Monoclinic AgMnO2 from first principles

This crystal was derived from NaMnO2 (Pmmn) by replacing Na by Ag.

Method
Our DFT code relaxed the cell in PBEsol, with our DFT code's soft PAW datasets, plane waves to 420 eV, Gaussian smearing of 0.1 eV. That geometry also served for the hybrid HSE06 (VASP). A copy was also relaxed with r2SCAN (our DFT code).

Computing times, on virtual CPUs of a shared Intel Xeon server
Method | k-points | One run
PBEsol (our DFT code) | 7×7×6 | 3.7 min on 4 CPUs
r2SCAN (our DFT code) | 7×7×6 | 1.7 min on 8 CPUs
HSE06 (VASP) | 4×4×3 | not given
PBEsol+DMFT (w2dynamics) | 12×10×4 | not given
One run is the wall time to compute the 16-atom cell from scratch, at fixed geometry with those k-points, plus any analysis of its bands, orbitals and charges, which differs between methods. DMFT's k-points and times are for primitive cells, which can have fewer atoms, and one run covers its bands and all the iterations of its loop.

An atom moved by 0.8 Å as the cell relaxed, so its bonds may not be those that it was built with. The cell's proportions changed by 84% as it relaxed. To within 0.02 Å, the relaxed crystal has the higher symmetry Pmmn. In a test of crystals so near a higher symmetry, about one in twenty had stopped over 1 meV per atom short of its minimum. The formation energy's elemental references include antiferromagnetic fcc Mn. The density of states is a broadened average over interpolated bands, and can be 20% or more from the value at the Fermi level itself. Bulk AgMnO2 was computed with one antiparallel order, which can lower its symmetry. At its relaxed geometry under PBEsol, the parallel order ends about 45 meV per magnetic atom higher, and no other order was tried.

Structure
The crystal is monoclinic, P2/c (No. 13), with a = 2.832 Å, b = 8.995 Å, c = 4.670 Å, β = 127.2°. Its sites are O 2f (1/2, 0.266, 1/4), 2f (1/2, 0.551, 1/4); Ag 2e (0, 0.088, 3/4); Mn 2e (0, 0.395, 1/4).

Stability
At 0 K, PBEsol finds it unstable, with imaginary vibration at the zone centre (down to 196i cm⁻¹), though r2SCAN finds no imaginary vibration at the zone centre.

Properties
Property | Method and value
Formation energy (eV/atom) | PBEsol gives −1.159
Spin moment per atom (μB) | PBEsol gives 0.00, HSE06 gives 0.12, r2SCAN gives 0.13
Volume per atom (Å³) | PBEsol gives 11.84
Density of states within 0.4 eV of E_F (states/eV per atom) | PBEsol gives 0.40, r2SCAN gives 0.13

It has no band gap in PBEsol, and the states at the Fermi level are mainly Mn d. The hybrid HSE06 in our DFT code has no result, as its electronic state failed the program's own checks. The hybrid HISS in our DFT code has no result, as its electronic state failed the program's own checks. Dynamical mean-field theory (PBEsol+DMFT in w2dynamics; U = 6.8 eV and J = 0.76 eV on Mn d; a static U of 8 eV on O p) describes the paramagnet at 600 K. Such results depend on U and J, and some true Mott insulators stay metals. The paramagnet is a bad metal with frozen moments, and no quasiparticles at the Fermi level. It has unscreened d moments of up to 3.2 μB.